Relaxed structures: Zn3SSeTe

Films of Zn3SSeTe with (100) faces were cut to different thicknesses. Each has the bulk's composition, and bare surfaces. Indices refer to the conventional cell of the ordered crystal (Imm2). On the tetragonal axes of the simpler crystal in which S and Se aren't told apart, (100) is of the type {100}. The in-plane lattice was held at the bulk's, and all atoms relaxed.

Zn3SSeTe (Imm2), relaxed in HSE06:
{"group": "Imm2", "cell": {"a": 4.082, "b": 4.083, "c": 17.188}, "sites": [["S", "2b", 0, 0.5, 0.9121], ["Se", "2b", 0, 0.5, 0.2572], ["Te", "2b", 0, 0.5, 0.5807], ["Zn", "2a", 0, 0, 0.3388], ["Zn", "2a", 0, 0, 0.6754], ["Zn", "2a", 0, 0, 0.9858]]}

Zn3SSeTe (Imm2), relaxed in r2SCAN+D3(BJ):
{"group": "Imm2", "cell": {"a": 4.039, "b": 4.04, "c": 16.959}, "sites": [["S", "2b", 0, 0.5, 0.9119], ["Se", "2b", 0, 0.5, 0.2575], ["Te", "2b", 0, 0.5, 0.5806], ["Zn", "2a", 0, 0, 0.339], ["Zn", "2a", 0, 0, 0.6756], ["Zn", "2a", 0, 0, 0.9854]]}

The (100) surface of Zn3SSeTe (Imm2), 4.0 Å film, relaxed in HSE06:
12
Lattice="17.2089 0 0 0 4.0808 0 0 0 15.0155" pbc="T T F"
Te 2.182 0 5.467
Se 12.602 0 6.057
Zn 17 0 6.433
Zn 13.843 2.04 6.416
Zn 2.874 2.04 6.867
S 16.034 2.04 6.924
S 7.429 0 8.091
Zn 11.478 0 8.149
Zn 5.239 0 8.6
Zn 8.395 2.04 8.583
Se 3.997 2.04 8.958
Te 10.786 2.04 9.549

The (100) surface of Zn3SSeTe (Imm2), 4.0 Å film, relaxed in PBEsol:
12
Lattice="16.9482 0 0 0 4.0354 0 0 0 15.0155" pbc="T T F"
Te 2.109 0 5.577
Se 12.456 0 6.007
Zn 13.66 2.018 6.484
Zn 16.728 0 6.63
Zn 2.822 2.018 6.96
S 15.781 2.018 7.167
S 7.307 0 7.848
Zn 11.296 0 8.056
Zn 8.254 2.018 8.386
Zn 5.186 0 8.532
Se 3.982 2.018 9.008
Te 10.583 2.018 9.439

The (100) surface of Zn3SSeTe (Imm2), 4.0 Å film, relaxed in r2SCAN+D3(BJ):
12
Lattice="16.953 0 0 0 4.0404 0 0 0 15.0155" pbc="T T F"
Te 1.988 0 5.679
Se 12.576 0 6.036
Zn 13.73 2.02 6.63
Zn 16.706 0 6.942
Zn 2.8 2.02 7.009
S 7.297 0 7.473
S 15.774 2.02 7.543
Zn 11.277 0 8.006
Zn 8.229 2.02 8.073
Zn 5.254 0 8.385
Se 4.099 2.02 8.979
Te 10.464 2.02 9.337

The (100) surface of Zn3SSeTe (Imm2), 6.0 Å film, relaxed in HSE06:
18
Lattice="17.2089 0 0 0 4.0808 0 0 0 17.0309" pbc="T T F"
Te 1.353 0 6.173
Se 13.122 0 6.376
S 7.125 0 6.487
Zn 8.163 2.04 6.846
Zn 2.707 2.04 6.878
Zn 14.264 2.04 6.936
Zn 0.064 0 8.515
Zn 5.939 0 8.515
Zn 11.872 0 8.515
Se 4.489 2.04 8.515
Te 10.186 2.04 8.515
S 15.954 2.04 8.515
Zn 14.264 2.04 10.095
Zn 2.707 2.04 10.153
Zn 8.163 2.04 10.185
S 7.125 0 10.544
Se 13.122 0 10.655
Te 1.353 0 10.858

The (100) surface of Zn3SSeTe (Imm2), 6.0 Å film, relaxed in PBEsol:
18
Lattice="16.9482 0 0 0 4.0354 0 0 0 17.0309" pbc="T T F"
Te 1.319 0 6.185
Se 12.918 0 6.377
S 7.007 0 6.49
Zn 2.649 2.018 6.926
Zn 8.028 2.018 6.897
Zn 14.04 2.018 6.979
Zn 0.08 0 8.515
Zn 5.871 0 8.515
Zn 11.723 0 8.515
Se 4.439 2.018 8.515
Te 10.056 2.018 8.515
S 15.732 2.018 8.515
Zn 2.649 2.018 10.105
Zn 8.028 2.018 10.134
Zn 14.04 2.018 10.052
S 7.007 0 10.54
Se 12.918 0 10.654
Te 1.319 0 10.846

The (100) surface of Zn3SSeTe (Imm2), 6.0 Å film, relaxed in r2SCAN:
18
Lattice="17.0673 0 0 0 4.0618 0 0 0 17.0309" pbc="T T F"
Te 1.339 0 6.176
Se 13.024 0 6.381
S 7.059 0 6.493
Zn 2.671 2.031 6.903
Zn 8.082 2.031 6.875
Zn 14.148 2.031 6.958
Zn 0.074 0 8.515
Zn 5.892 0 8.515
Zn 11.79 0 8.515
Se 4.454 2.031 8.515
Te 10.113 2.031 8.515
S 15.836 2.031 8.515
Zn 2.671 2.031 10.128
Zn 14.148 2.031 10.073
Zn 8.082 2.031 10.156
S 7.059 0 10.538
Se 13.024 0 10.65
Te 1.339 0 10.855

The (100) surface of Zn3SSeTe (Imm2), 6.0 Å film, relaxed in r2SCAN+D3(BJ):
18
Lattice="16.953 0 0 0 4.0404 0 0 0 17.0309" pbc="T T F"
Te 1.318 0 6.167
Se 12.934 0 6.373
S 7.002 0 6.485
Zn 2.654 2.02 6.899
Zn 8.03 2.02 6.871
Zn 14.061 2.02 6.954
Zn 0.083 0 8.515
Zn 5.857 0 8.515
Zn 11.723 0 8.515
Se 4.421 2.02 8.515
Te 10.047 2.02 8.515
S 15.735 2.02 8.515
Zn 2.654 2.02 10.132
Zn 14.061 2.02 10.077
Zn 8.03 2.02 10.159
S 7.002 0 10.546
Se 12.934 0 10.658
Te 1.318 0 10.864

The (100) surface of Zn3SSeTe (Imm2), 8.1 Å film, relaxed in HSE06:
24
Lattice="17.2089 0 0 0 4.0808 0 0 0 19.0464" pbc="T T F"
Te 1.353 0 6.256
Se 13.291 0 6.278
S 6.969 0 6.402
Zn 7.998 2.04 6.77
Zn 2.64 2.04 7.109
Zn 14.314 2.04 7.056
Zn 11.76 0 8.167
Te 10.11 2.04 8.293
Zn 5.856 0 8.438
Zn 17.206 0 8.509
Se 4.444 2.04 8.693
S 15.916 2.04 8.7
S 7.312 0 10.347
Se 13.049 0 10.353
Zn 8.602 2.04 10.537
Zn 14.461 2.04 10.608
Te 1.506 0 10.753
Zn 3.155 2.04 10.88
Zn 11.244 0 11.938
Zn 5.709 0 11.991
Zn 16.603 0 12.276
S 15.573 2.04 12.645
Se 4.687 2.04 12.768
Te 9.958 2.04 12.79

The (100) surface of Zn3SSeTe (Imm2), 8.1 Å film, relaxed in PBEsol:
24
Lattice="16.9482 0 0 0 4.0354 0 0 0 19.0464" pbc="T T F"
Te 1.328 0 6.279
Se 13.093 0 6.286
S 6.837 0 6.422
Zn 7.852 2.018 6.831
Zn 14.088 2.018 7.103
Zn 2.587 2.018 7.163
Zn 11.596 0 8.174
Te 9.965 2.018 8.305
Zn 0.013 0 8.525
Zn 5.779 0 8.462
Se 4.385 2.018 8.718
S 15.692 2.018 8.71
S 7.218 0 10.336
Se 12.859 0 10.328
Zn 8.487 2.018 10.521
Zn 14.254 2.018 10.585
Te 1.491 0 10.741
Zn 3.122 2.018 10.872
Zn 5.613 0 11.944
Zn 11.061 0 11.884
Zn 16.326 0 12.215
S 15.311 2.018 12.624
Se 4.619 2.018 12.761
Te 9.802 2.018 12.768

The (100) surface of Zn3SSeTe (Imm2), 8.1 Å film, relaxed in r2SCAN+D3(BJ):
24
Lattice="16.953 0 0 0 4.0404 0 0 0 19.0464" pbc="T T F"
Te 1.32 0 6.276
Se 13.128 0 6.275
S 6.818 0 6.403
Zn 7.839 2.02 6.795
Zn 14.124 2.02 7.082
Zn 2.587 2.02 7.151
Zn 11.604 0 8.149
Te 9.964 2.02 8.268
Zn 0.02 0 8.541
Zn 5.767 0 8.452
Se 4.374 2.02 8.722
S 15.697 2.02 8.725
S 7.221 0 10.321
Se 12.85 0 10.324
Zn 8.496 2.02 10.505
Zn 14.243 2.02 10.594
Te 1.487 0 10.778
Zn 3.127 2.02 10.897
Zn 11.063 0 11.895
Zn 5.647 0 11.965
Zn 16.316 0 12.251
S 15.295 2.02 12.643
Se 4.651 2.02 12.772
Te 9.797 2.02 12.771

The (100) surface of Zn3SSeTe (Imm2), 10.1 Å film, relaxed in HSE06:
30
Lattice="17.2089 0 0 0 4.0808 0 0 0 21.0618" pbc="T T F"
Te 1.355 0 6.109
Se 13.085 0 6.365
S 7.04 0 6.481
Zn 8.059 2.04 6.824
Zn 2.652 2.04 6.947
Zn 14.16 2.04 7.032
Zn 17.145 0 8.333
Zn 11.752 0 8.421
Te 10.101 2.04 8.423
Zn 5.894 0 8.515
Se 4.474 2.04 8.527
S 15.872 2.04 8.555
Te 1.436 0 10.531
S 7.188 0 10.531
Se 13.113 0 10.531
Zn 3.059 2.04 10.531
Zn 8.501 2.04 10.531
Zn 14.564 2.04 10.531
Zn 5.894 0 12.547
Se 4.474 2.04 12.535
S 15.872 2.04 12.507
Zn 11.752 0 12.641
Te 10.101 2.04 12.639
Zn 17.145 0 12.729
Zn 14.16 2.04 14.03
Zn 2.652 2.04 14.115
Zn 8.059 2.04 14.238
S 7.04 0 14.58
Se 13.085 0 14.697
Te 1.355 0 14.953

The (100) surface of Zn3SSeTe (Imm2), 10.1 Å film, relaxed in PBEsol:
30
Lattice="16.9482 0 0 0 4.0354 0 0 0 21.0618" pbc="T T F"
Te 1.321 0 6.144
Se 12.878 0 6.389
S 6.918 0 6.51
Zn 7.922 2.018 6.893
Zn 2.591 2.018 7.014
Zn 13.932 2.018 7.094
Zn 11.593 0 8.446
Zn 16.889 0 8.357
Zn 5.818 0 8.541
Te 9.961 2.018 8.451
Se 4.416 2.018 8.553
S 15.643 2.018 8.581
Te 1.413 0 10.531
S 7.089 0 10.531
Se 12.926 0 10.531
Zn 3.015 2.018 10.531
Zn 8.375 2.018 10.531
Zn 14.356 2.018 10.531
Zn 5.818 0 12.521
Se 4.416 2.018 12.509
S 15.643 2.018 12.481
Zn 11.593 0 12.616
Te 9.961 2.018 12.611
Zn 16.889 0 12.705
Zn 2.591 2.018 14.047
Zn 13.932 2.018 13.968
Zn 7.922 2.018 14.169
S 6.918 0 14.552
Se 12.878 0 14.673
Te 1.321 0 14.917

The (100) surface of Zn3SSeTe (Imm2), 10.1 Å film, relaxed in r2SCAN:
30
Lattice="17.0673 0 0 0 4.0618 0 0 0 21.0618" pbc="T T F"
Te 1.341 0 6.125
Se 12.983 0 6.38
S 6.971 0 6.497
Zn 7.975 2.031 6.859
Zn 2.619 2.031 6.98
Zn 14.039 2.031 7.061
Zn 17.006 0 8.344
Zn 11.666 0 8.431
Te 10.023 2.031 8.43
Zn 5.849 0 8.528
Se 4.44 2.031 8.539
S 15.746 2.031 8.567
Te 1.426 0 10.531
S 7.132 0 10.531
Se 13.013 0 10.531
Zn 3.035 2.031 10.531
Zn 8.435 2.031 10.531
Zn 14.451 2.031 10.531
Zn 5.849 0 12.533
Se 4.44 2.031 12.523
S 15.746 2.031 12.495
Zn 11.666 0 12.63
Te 10.023 2.031 12.632
Zn 17.006 0 12.718
Zn 14.039 2.031 14
Zn 2.619 2.031 14.082
Zn 7.975 2.031 14.203
S 6.971 0 14.565
Se 12.983 0 14.682
Te 1.341 0 14.937

The (100) surface of Zn3SSeTe (Imm2), 10.1 Å film, relaxed in r2SCAN+D3(BJ):
30
Lattice="16.953 0 0 0 4.0404 0 0 0 21.0618" pbc="T T F"
Te 1.321 0 6.126
Se 12.892 0 6.376
S 6.915 0 6.493
Zn 7.922 2.02 6.862
Zn 2.599 2.02 6.988
Zn 13.949 2.02 7.065
Zn 11.595 0 8.436
Zn 16.894 0 8.35
Te 9.957 2.02 8.438
Zn 5.815 0 8.533
Se 4.412 2.02 8.545
S 15.643 2.02 8.575
Te 1.415 0 10.531
S 7.085 0 10.531
Se 12.927 0 10.531
Zn 3.018 2.02 10.531
Zn 8.379 2.02 10.531
Zn 14.357 2.02 10.531
Zn 5.815 0 12.529
Se 4.412 2.02 12.517
S 15.643 2.02 12.487
Zn 11.595 0 12.626
Te 9.957 2.02 12.624
Zn 16.894 0 12.712
Zn 13.949 2.02 13.997
Zn 2.599 2.02 14.073
Zn 7.922 2.02 14.199
S 6.915 0 14.568
Se 12.892 0 14.685
Te 1.321 0 14.936
